Relaxed structures: ReSTe

Hydrostatic pressure was applied to ReSTe. The atoms and the lattice relaxed at each pressure.

ReSTe (P-6m2), spin-polarized, unstable to distortion according to a learned potential, relaxed in PBE+D3(BJ) (VASP):
{"group": "P-6m2", "cell": {"a": 3.31, "c": 12.734}, "sites": [["Re", "1d", "1/3", "2/3", 0.5], ["Re", "1e", "2/3", "1/3", 0], ["S", "2i", "2/3", "1/3", 0.3863], ["Te", "2h", "1/3", "2/3", 0.1511]]}

ReSTe (P-6m2), at 2 GPa, relaxed in PBE+D3(BJ) (VASP):
{"group": "P-6m2", "cell": {"a": 3.281, "c": 12.49}, "sites": [["Re", "1d", "1/3", "2/3", 0.5], ["Re", "1e", "2/3", "1/3", 0], ["S", "2i", "2/3", "1/3", 0.3832], ["Te", "2h", "1/3", "2/3", 0.1547]]}

ReSTe (P-6m2), at 4 GPa, spin-polarized, relaxed in PBE+D3(BJ) (VASP):
{"group": "P-6m2", "cell": {"a": 3.25, "c": 12.34}, "sites": [["Re", "1d", "1/3", "2/3", 0.5], ["Re", "1e", "2/3", "1/3", 0], ["S", "2i", "2/3", "1/3", 0.38], ["Te", "2h", "1/3", "2/3", 0.1571]]}

ReSTe (P-6m2), at 6 GPa, spin-polarized, relaxed in PBE+D3(BJ) (VASP):
{"group": "P-6m2", "cell": {"a": 3.228, "c": 12.223}, "sites": [["Re", "1d", "1/3", "2/3", 0.5], ["Re", "1e", "2/3", "1/3", 0], ["S", "2i", "2/3", "1/3", 0.3781], ["Te", "2h", "1/3", "2/3", 0.1589]]}

ReSTe (P-6m2), at 8 GPa, spin-polarized, relaxed in PBE+D3(BJ) (VASP):
{"group": "P-6m2", "cell": {"a": 3.205, "c": 12.134}, "sites": [["Re", "1d", "1/3", "2/3", 0.5], ["Re", "1e", "2/3", "1/3", 0], ["S", "2i", "2/3", "1/3", 0.3761], ["Te", "2h", "1/3", "2/3", 0.1604]]}
